Relaxed structures from a DFT study of Ti on In's site in InAs (F-43m)

They can include metastable forms and reference structures, such as a clean host or a free molecule. Learned potentials proposed many of the starting structures, and made any amorphous part.

A periodic cell (As27In26Ti, charge -1, net moment 2 μB), relaxed in DD-RSH-CAM:
54
Lattice="9.1235 0 -9.1235 0 9.1235 -9.1235 9.1235 9.1235 0" pbc="T T T"
In 12.14 12.143 -18.219
In 15.212 15.218 -18.213
As 10.597 10.606 -16.774
As 13.677 13.674 -16.734
As 16.737 16.744 -16.737
In 12.146 9.171 -15.224
In 9.151 12.143 -15.23
In 15.204 12.172 -15.201
In 12.168 15.199 -15.203
In 18.216 15.222 -15.21
In 15.215 18.227 -15.216
As 10.649 7.608 -13.696
As 7.6 10.649 -13.693
As 13.686 10.645 -13.684
As 10.638 13.674 -13.693
As 16.733 13.678 -13.678
As 13.684 16.73 -13.685
In 12.162 6.096 -12.159
In 9.124 9.127 -12.174
In 6.087 12.171 -12.16
In 12.169 12.172 -12.166
In 9.159 15.217 -12.158
In 15.203 15.202 -12.166
In 12.155 18.227 -12.152
In 15.226 9.168 -12.143
In 18.221 12.147 -12.141
As 10.648 4.556 -10.647
As 7.603 7.603 -10.644
As 13.697 7.606 -10.646
As 4.556 10.65 -10.646
As 10.644 10.646 -10.643
As 16.769 10.614 -10.599
As 7.602 13.699 -10.645
As 13.691 13.678 -10.636
As 10.634 16.744 -10.631
In 12.16 15.222 -9.151
In 9.124 6.072 -9.122
In 6.074 9.127 -9.122
In 12.175 9.126 -9.121
In 15.228 12.146 -9.148
In 9.125 12.18 -9.121
Ti 9.118 18.191 -9.128
As 7.599 4.555 -7.598
As 4.552 7.608 -7.596
As 10.643 7.601 -7.602
As 7.604 10.646 -7.602
As 13.689 10.65 -7.599
As 10.646 13.7 -7.599
In 3.039 3.05 -6.082
In 6.089 6.096 -6.083
In 9.125 9.127 -6.07
As 4.563 4.572 -4.56
As 10.647 10.65 -4.554
As 7.601 7.606 -4.547
